Computed properties of Sc2In3BN6 (Cm)

Sc2In3BN6 was modelled from Sc2Al3BN6 (Cm; itself made from AlN by substitution) by replacing Al by In.

Structure relaxed by PBE in the program VASP. Relaxed separately: the machine-learned potential PET-OMat-S.

Computing times, on virtual CPUs of a shared server
Method | k-points | One run
PBE (VASP) | 9×9×4 | 3.5 min on 4 CPUs
PET-OMat-S | n/a | under 1 s on 1 CPU
One run is the wall time to compute the 12-atom cell from scratch, at fixed geometry with those k-points, plus any analysis of its bands, orbitals and charges, which differs between methods.

A machine-learned potential finds that this structure, once disturbed, distorts and gains at least 107 meV per atom.

Band gap (eV): PBE gives 0.86
Formation energy (eV/atom): PBE gives −0.460, PET-OMat-S gives −0.521
Volume per atom (Å³): PBE gives 13.77, PET-OMat-S gives 13.67
Harmonic-mean electron mass (m_e): PBE gives 0.215
Harmonic-mean hole mass (m_e): PBE gives 1.07

In PBE the gap is indirect; the valence edge is mainly N p.

At 0 K, PET-OMat-S finds it unstable, with imaginary vibration at the zone centre (down to 481i cm⁻¹).

The crystal is monoclinic, Cm (No. 8), with a = 12.271 Å, b = 3.515 Å, c = 7.810 Å, β = 101.1°. Its sites are B 2a (0.6958, 0, 0.923); N 2a (0.2491, 0, 0.433), 2a (0.9839, 0, 0.352), 2a (0.9430, 0, 0.733), 2a (0.6675, 0, 0.731), 2a (0.6112, 0, 0.040), 2a (0.2844, 0, 0.999); In 2a (0.3806, 0, 0.268), 2a (0.4362, 0, 0.890), 2a (0.1191, 0, 0.202); Sc 2a (0.7908, 0, 0.571), 2a (0.0785, 0, 0.618). Sc has 4 N at 2.04 to 2.18 Å; In has 4 N at 2.15 to 2.25 Å; B has 4 N at 1.47 to 2.09 Å.